Fe5Al6 (Immm)

The starting structure is a calculated one from the Alexandria database (agm005538068).

Method
GPAW relaxed the cell in PBEsol, with GPAW's PBE PAW data sets, plane waves to 550 eV, Gaussian smearing of 0.1 eV. That geometry also served for r2SCAN (VASP). A copy was also relaxed with the machine-learned potential PET-OMat-S.

Computing times, on virtual CPUs of a shared AMD EPYC server
Method | k-points | One run
PBEsol (GPAW) | 8×8×8 | 8.2 min on 8 CPUs
r2SCAN (VASP) | 8×8×8 | not given
PET-OMat-S | n/a | under 1 s on 1 CPU
PBEsol+DMFT (w2dynamics) | 10×10×10 | not given
One run is the wall time to compute the 11-atom cell from scratch, at fixed geometry with those k-points, plus any analysis of its bands, orbitals and charges, which differs between methods. DMFT's k-points and times are for primitive cells, which can have fewer atoms, and one run covers its bands and all the iterations of its loop.

The density of states is a broadened average over interpolated bands, and can be 20% or more from the value at the Fermi level itself. The spins were started parallel, and another order may lie lower.

Properties
Formation energy (eV/atom): PBEsol gives −0.288, PET-OMat-S gives −0.285
Spin moment per atom (μB): PBEsol gives 0.39, r2SCAN gives 0.68
Volume per atom (Å³): PBEsol gives 12.66, PET-OMat-S gives 12.93
Bulk modulus (GPa): PET-OMat-S gives 138
Density of states within 0.4 eV of E_F (states/eV per atom): PBEsol gives 0.87, r2SCAN gives 0.66

It has no band gap in PBEsol, and the states at the Fermi level are mainly Fe d. The force field EAM disagrees on the volume per atom, giving 14.68 Å³. r2SCAN-L in the program VASP has no result, as it failed a test of convergence. Dynamical mean-field theory (PBEsol+DMFT in w2dynamics; U = 6.6 eV and J = 0.82 eV on Fe d) describes the paramagnet at 600 K. Such results depend on U and J. The paramagnet is a bad metal, in which d electrons of Fe scatter too strongly to form quasiparticles, so it has no mass enhancement. It has unscreened d moments of up to 1.6 μB.

Stability
At 0 K, PET-OMat-S finds no imaginary vibration in a supercell of 22 atoms.

Structure
{"space_group": "Immm (No. 71)", "abc_angstrom": [3.991, 5.9, 11.83], "angles": [90, 90, 90], "sites": [["Al", "4h", 0, 0.2122, 0.5], ["Al", "8l", 0, 0.2684, 0.1656], ["Fe", "2a", 0, 0, 0], ["Fe", "4i", 0, 0, 0.3228], ["Fe", "4j", 0.5, 0, 0.1474]]}